Orthorhombic Hf5ZrAl2C2 from first principles

This crystal was derived from Zr3AlC (Cmcm) by replacing 83.3% of the Zr by Hf in an ordered pattern.

How was it computed?
Our DFT code relaxed the cell in r2SCAN, with our DFT code's soft PAW datasets, plane waves to 500 eV, Gaussian smearing of 0.1 eV. That geometry also served for the hybrid HSE06 (our DFT code). A copy was also relaxed with PBEsol (our DFT code).

Computing times, on virtual CPUs of a shared AMD EPYC server
Method | k-points | One run
r2SCAN (our DFT code) | 10×10×4 | 3.3 min on 1 CPU
r2SCAN (GPAW) | 10×10×4 | not given
PBEsol (our DFT code) | 10×10×4 | 1.9 min on 1 CPU
r2SCAN+SOC (our DFT code) | 10×10×4 | 2 min on 6 CPUs
HSE06 (our DFT code) | 10×10×4 | 97 s on 16 CPUs
HSE12s (our DFT code) | 10×10×4 | 98 s on 16 CPUs
One run is the wall time to compute the 10-atom cell from scratch, at fixed geometry with those k-points, plus any analysis of its bands, orbitals and charges, which differs between methods.

The formation energy's elemental references include diamond-cubic C. HSE06 tends to make a metal's bands too wide and its moments too large, so a GGA is often nearer to measurement. The density of states is a broadened average over interpolated bands, and can be 20% or more from the value at the Fermi level itself.

Where are the atoms?
{"space_group": "Amm2 (No. 38)", "abc_angstrom": [9.053, 3.355, 11.477], "angles": [90, 90, 90], "sites": [["C", "4c", 0.2479, 0, 0.9996], ["Al", "2b", 0.5, 0, 0.7509], ["Al", "2a", 0, 0, 0.2505], ["Zr", "2b", 0.5, 0, 0.0424], ["Hf", "2a", 0, 0, 0.9581], ["Hf", "4c", 0.289, 0, 0.3708], ["Hf", "4c", 0.2086, 0, 0.6287]]}

What does the calculation predict?
Property | Method and value
Formation energy (eV/atom) | r2SCAN gives −0.708, PBEsol gives −0.633
Volume per atom (Å³) | r2SCAN gives 17.43, PBEsol gives 17.09
Density of states within 0.4 eV of E_F (states/eV per atom) | r2SCAN gives 0.52, HSE06 gives 0.42, PBEsol gives 0.60

It has no band gap in r2SCAN, and the states at the Fermi level are mainly Hf d. It has none in HSE06 or HSE12s either.

What is known of its stability?
At 0 K, the machine-learned potential PET-OMat-S finds no imaginary vibration in a supercell of 40 atoms.